InAgO (P4222)

InAgO was modelled from InCuO (P4222; itself made from Cu2O by substitution) by replacing Cu by Ag.

The geometry is from r2SCAN (VASP, 520 eV cutoff) under symmetry constraints. Values from PBE (VASP) and the machine-learned potential MACE-MPA-0 follow a separate relaxation.

Computing times, on virtual CPUs of a shared server
Method | k-points | One run
r2SCAN (VASP) | 4×4×6 | 3 min on 8 CPUs
PBE (VASP) | 4×4×6 | 4.5 min on 1 CPU
MACE-MPA-0 | n/a | 1.4 s on 1 CPU
One run is the wall time to compute the 12-atom cell from scratch, at fixed geometry with those k-points, plus any analysis of its bands, orbitals and charges, which differs between methods.

A machine-learned potential finds that this structure, once disturbed, distorts and gains at least 94 meV per atom. The density of states is a broadened average over interpolated bands, and can be 20% or more from the value at the Fermi level itself.

data_InAgO
_symmetry_space_group_name_H-M 'P4222'
_symmetry_Int_Tables_number 93
_cell_length_a 7.077
_cell_length_b 7.077
_cell_length_c 4.882
_cell_angle_alpha 90
_cell_angle_beta 90
_cell_angle_gamma 90
loop_
_atom_site_label
_atom_site_fract_x
_atom_site_fract_y
_atom_site_fract_z
O1 0.2347 0.2347 0.75
Ag1 0 0.2221 0
In1 0.5 0.2719 0

At 0 K, MACE-MPA-0 finds it unstable, with imaginary vibration at the zone centre (down to 80i cm⁻¹).

Formation energy (eV/atom): r2SCAN gives −0.340, PBE gives −0.291, MACE-MPA-0 gives −0.369
Volume per atom (Å³): r2SCAN gives 20.37, PBE gives 21.33, MACE-MPA-0 gives 21.19
Density of states within 0.4 eV of E_F (states/eV per atom): r2SCAN gives 0.25, PBE gives 0.26

It has no band gap in r2SCAN.